Relaxed structures: H4FeO2Cl2

The amount of N in H4FeO2Cl2 was varied, by putting it in place of one O atom in cells of 36 and 18 atoms. In each cell the atoms and the lattice relaxed.

H4FeO2Cl2 (C2/m), spin-polarized, relaxed in PBE (VASP):
{"group": "C2/m", "cell": {"a": 7.956, "b": 8.401, "c": 3.723, "beta": 104.95}, "sites": [["Cl", "4i", 0.2227, 0, 0.6106], ["Fe", "2a", 0, 0, 0], ["H", "8j", 0.0926, 0.3139, 0.1486], ["O", "4g", 0, 0.2447, 0]]}

N substituting for O in H4FeO2Cl2 (C2/m), 25% N, spin-polarized, relaxed in PBE (VASP):
18
Lattice="3.1834 -4.3391 3.4834 3.1834 4.3391 3.4834 -4.7659 -4.3391 3.491" pbc="T T T"
Cl 1.378 0.053 2.059
H -1.352 -2.604 2.868
H 2.623 1.711 2.914
H 2.569 -1.674 2.973
Fe 3.183 -4.324 3.483
O 3.183 -2.251 3.483
N -0.791 -2.015 3.487
Fe -0.791 -0.151 3.487
O 3.183 2.289 3.483
H -0.23 -2.604 4.107
Cl 1.117 -4.372 4.894
Cl 0.484 -0.033 5.564
H 1.791 -1.743 6.456
O 2.392 -2.324 6.971
H -0.968 -6.013 7.485
H -1.022 -2.628 7.544
H 2.994 -1.743 7.485
Cl 0.223 -4.286 8.399
